Crystal record: Cu3CdHfO6 (R3m)

Cu3CdHfO6 was derived from Mg3CdSnO6 (R3m; itself made from Zn3In2O6 by substitution) by replacing Sn by Hf, then replacing Mg by Cu.

Method
Structure relaxed by r2SCAN in the program VASP. Relaxed separately: PBEsol (VASP) and the machine-learned potential MACE-MPA-0.

Computing times, on virtual CPUs of a shared Intel Xeon server
Method | k-points | One run
r2SCAN (VASP) | 10×10×10 | 23 min on 16 CPUs
PBEsol (VASP) | 10×10×10 | 4.8 min on 16 CPUs
MACE-MPA-0 | n/a | under 1 s on 1 CPU
One run is the wall time to compute the 11-atom cell from scratch, at fixed geometry with those k-points, plus any analysis of its bands, orbitals and charges, which differs between methods.

A machine-learned potential finds that this structure, once disturbed, distorts and gains at least 151 meV per atom. Under r2SCAN, the cell relaxed in another spin state than its last run found. The relaxed state has a net moment of 1.8 μB per cell, against 3.1, and lies 0.161 eV per cell higher. The last r2SCAN run on this cell left a force of 0.24 eV/Å, so it isn't at rest in the electronic state that this run found. r2SCAN tends to overstate a metal's moments. r2SCAN often misses the gap of magnetic compounds like this one. The density of states is a broadened average over interpolated bands, and can be 20% or more from the value at the Fermi level itself. The spins were started parallel, and another order may lie lower.

Structure
The crystal is trigonal (R3m). Its primitive cell in extended XYZ format, in Å:
11
Lattice="1.7163 2.9728 0 -1.7163 2.9728 0 0 -1.9818 13.9396" pbc="T T T"
O 0 3.964 10.206
O 0 0 3.484
O 0 0 8.191
O 0 3.964 6.183
O 0 0 12.856
O 0 3.964 1.163
Cu 0 0 11.041
Cu 0 3.964 2.982
Cu 0 0 5.358
Cd 0 0 0.043
Hf 0 3.964 8.193

Properties
Method | Formation energy (eV/atom) | Spin moment per atom (μB) | Volume per atom (Å³) | Density of states within 0.4 eV of E_F (states/eV per atom)
r2SCAN | −1.293 | 0.28 | 12.93 | 0.53
PBEsol | −1.137 | 0.24 | 12.73 | 0.80
MACE-MPA-0 | −1.271 | n/a | 13.05 | n/a

It has no band gap in r2SCAN, and the states at the Fermi level are mainly Cu d and O p. Local-orbital vdW-DF-C09 in the program SIESTA disagrees on the spin moment per atom, giving 0.00 μB.

Stability
At 0 K, MACE-MPA-0 finds it unstable, with imaginary vibration at the zone centre (down to 80i cm⁻¹).